Relaxed structures: MgZnSSe

Hydrostatic pressure was applied to MgZnSSe. The atoms and the lattice relaxed at each pressure.

MgZnSSe (P2/m), unstable to distortion according to a learned potential, relaxed in HSE06:
{"group": "P2/m", "cell": {"a": 6.457, "b": 3.725, "c": 6.458, "beta": 109.51}, "sites": [["Mg", "2n", 0.2465, 0.5, 0.7365], ["S", "1c", 0, 0, 0.5], ["S", "1h", 0.5, 0.5, 0.5], ["Se", "1b", 0, 0.5, 0], ["Se", "1d", 0.5, 0, 0], ["Zn", "2m", 0.2535, 0, 0.2563]]}

MgZnSSe (P2/m), at 3 GPa, relaxed in r2SCAN:
{"group": "P2/m", "cell": {"a": 6.379, "b": 3.677, "c": 6.386, "beta": 109.55}, "sites": [["Mg", "2n", 0.2465, 0.5, 0.7367], ["S", "1c", 0, 0, 0.5], ["S", "1h", 0.5, 0.5, 0.5], ["Se", "1b", 0, 0.5, 0], ["Se", "1d", 0.5, 0, 0], ["Zn", "2m", 0.2537, 0, 0.2574]]}

MgZnSSe (P2/m), at 3 GPa, relaxed in PBEsol:
{"group": "P2/m", "cell": {"a": 6.335, "b": 3.652, "c": 6.349, "beta": 109.51}, "sites": [["Mg", "2n", 0.2464, 0.5, 0.7362], ["S", "1c", 0, 0, 0.5], ["S", "1h", 0.5, 0.5, 0.5], ["Se", "1b", 0, 0.5, 0], ["Se", "1d", 0.5, 0, 0], ["Zn", "2m", 0.254, 0, 0.2586]]}

MgZnSSe (P2/m), at 3 GPa, relaxed in HSE06:
{"group": "P2/m", "cell": {"a": 6.381, "b": 3.682, "c": 6.382, "beta": 109.51}, "sites": [["Mg", "2n", 0.2465, 0.5, 0.7368], ["S", "1c", 0, 0, 0.5], ["S", "1h", 0.5, 0.5, 0.5], ["Se", "1b", 0, 0.5, 0], ["Se", "1d", 0.5, 0, 0], ["Zn", "2m", 0.2534, 0, 0.257]]}

MgZnSSe (P2/m), at 6 GPa, relaxed in r2SCAN:
{"group": "P2/m", "cell": {"a": 6.314, "b": 3.64, "c": 6.32, "beta": 109.54}, "sites": [["Mg", "2n", 0.2465, 0.5, 0.7369], ["S", "1c", 0, 0, 0.5], ["S", "1h", 0.5, 0.5, 0.5], ["Se", "1b", 0, 0.5, 0], ["Se", "1d", 0.5, 0, 0], ["Zn", "2m", 0.2537, 0, 0.258]]}

MgZnSSe (P2/m), at 6 GPa, relaxed in PBEsol:
{"group": "P2/m", "cell": {"a": 6.271, "b": 3.615, "c": 6.284, "beta": 109.52}, "sites": [["Mg", "2n", 0.2464, 0.5, 0.7364], ["S", "1c", 0, 0, 0.5], ["S", "1h", 0.5, 0.5, 0.5], ["Se", "1b", 0, 0.5, 0], ["Se", "1d", 0.5, 0, 0], ["Zn", "2m", 0.254, 0, 0.2591]]}

MgZnSSe (P2/m), at 6 GPa, relaxed in HSE06:
{"group": "P2/m", "cell": {"a": 6.316, "b": 3.644, "c": 6.317, "beta": 109.51}, "sites": [["Mg", "2n", 0.2465, 0.5, 0.737], ["S", "1c", 0, 0, 0.5], ["S", "1h", 0.5, 0.5, 0.5], ["Se", "1b", 0, 0.5, 0], ["Se", "1d", 0.5, 0, 0], ["Zn", "2m", 0.2535, 0, 0.2576]]}

MgZnSSe (P2/m), at 9 GPa, relaxed in r2SCAN:
{"group": "P2/m", "cell": {"a": 6.256, "b": 3.607, "c": 6.263, "beta": 109.53}, "sites": [["Mg", "2n", 0.2465, 0.5, 0.7371], ["S", "1c", 0, 0, 0.5], ["S", "1h", 0.5, 0.5, 0.5], ["Se", "1b", 0, 0.5, 0], ["Se", "1d", 0.5, 0, 0], ["Zn", "2m", 0.2537, 0, 0.2585]]}

MgZnSSe (P2/m), at 9 GPa, relaxed in PBEsol:
{"group": "P2/m", "cell": {"a": 6.214, "b": 3.582, "c": 6.226, "beta": 109.52}, "sites": [["Mg", "2n", 0.2464, 0.5, 0.7366], ["S", "1c", 0, 0, 0.5], ["S", "1h", 0.5, 0.5, 0.5], ["Se", "1b", 0, 0.5, 0], ["Se", "1d", 0.5, 0, 0], ["Zn", "2m", 0.254, 0, 0.2596]]}

MgZnSSe (P2/m), at 9 GPa, relaxed in HSE06:
{"group": "P2/m", "cell": {"a": 6.258, "b": 3.611, "c": 6.259, "beta": 109.51}, "sites": [["Mg", "2n", 0.2465, 0.5, 0.7372], ["S", "1c", 0, 0, 0.5], ["S", "1h", 0.5, 0.5, 0.5], ["Se", "1b", 0, 0.5, 0], ["Se", "1d", 0.5, 0, 0], ["Zn", "2m", 0.2535, 0, 0.2581]]}
